Relaxed structures: SnGeTe2

In SnGeTe2, a fraction x of the Te atoms was replaced by Se. Every composition used one cell of 8 atoms with 4 of these sites, and the atoms and the lattice relaxed.

Sn2Ge2Te3Se (Cm), relaxed in PBE (GPAW):
{"group": "Cm", "cell": {"a": 8.925, "b": 8.625, "c": 7.517, "beta": 123.21}, "sites": [["Ge", "2a", 0.4776, 0.5, 0.9641], ["Ge", "2a", 0.4781, 0, 0.9811], ["Se", "2a", 0.3019, 0.5, 0.5491], ["Sn", "4b", 0.0056, 0.2394, 0.5105], ["Te", "2a", 0.2872, 0, 0.5352], ["Te", "4b", 0.285, 0.2528, 0.0167]]}

SnGeSe2 (Pm), relaxed in PBE (GPAW):
{"group": "Pm", "cell": {"a": 4.302, "b": 4.114, "c": 5.984, "beta": 92.06}, "sites": [["Ge", "1a", 0.9706, 0, 0.0196], ["Se", "1a", 0.0326, 0, 0.459], ["Se", "1b", 0.568, 0.5, 0.985], ["Sn", "1b", 0.5128, 0.5, 0.4943]]}
